Crystal record: ZrVCo (Amm2)

The starting structure is Materials Project mp-1215194.

VASP relaxed the atoms and the lattice in PBE, with PBE PAW potentials (V_pv, Co, Zr_sv), a 520 eV cutoff, Gaussian smearing of 0.1 eV and 3×6×6 k-points along the computed cell's own vectors. The spins are collinear and spin–orbit coupling is left out, so no moment has an orbital part. An atom's moment is the part within a sphere round it, so the atoms' moments needn't add up to the cell's.

Computing times, on virtual CPUs of a shared server
Method | k-points | Work | Runs | Total CPU time
PBE (VASP) | 3×6×6 | 1 cell of 12 atoms, relaxed | 7 | 13 h
A total includes any relaxation, mostly from another method's geometry, and further runs for band edges, spin states, other properties or references, whose cells and meshes can differ.

The PBE formation energy is against the pure elements, each relaxed by the same method, and has no fitted corrections. In a test on known compounds, such values lay typically 0.05 eV per atom from measured enthalpies, and over 0.18 in one case of ten. It doesn't show whether the crystal is stable against other compounds.

Property | Method and value
Net spin moment of the 12-atom cell | PBE gives 0.00 μB
Formation energy | PBE gives −0.244 eV/atom
Volume | PBE gives 15.11 Å³ per atom

In PBE the state given has no atom with a moment of 0.1 μB or more, and no gap or one of under 0.1 eV. Its spins started with sizes of 2.5 μB on V and 2.5 μB on Co. The crystal was first relaxed from a start with parallel spins, and two other patterns of signs were then tried at that geometry. Both ended with much the same moments as the first. An order that wasn't tried may lie lower. The relaxation kept the symmetry of the atoms and their starting spins. Any distortions of under 0.02 Å were then averaged out.

The crystal is orthorhombic, Amm2 (No. 38), with a = 8.052 Å, b = 5.101 Å, c = 8.831 Å. These and the sites are of the conventional cell, and the computed one has 12 atoms.

Element | Site | Position | Spin moment in PBE (μB)
V | 4d | 0, 0.2539, 0.0906 | 0.00
V | 4c | 0.2617, 0, 0.9960 | 0.00
Co | 2b | 1/2, 0, 0.1703 | 0.00
Co | 4e | 1/2, 0.2462, 0.4137 | 0.00
Co | 2a | 0, 0, 0.8360 | 0.00
Zr | 4c | 0.3220, 0, 0.6635 | 0.00
Zr | 4c | 0.1966, 0, 0.3332 | 0.00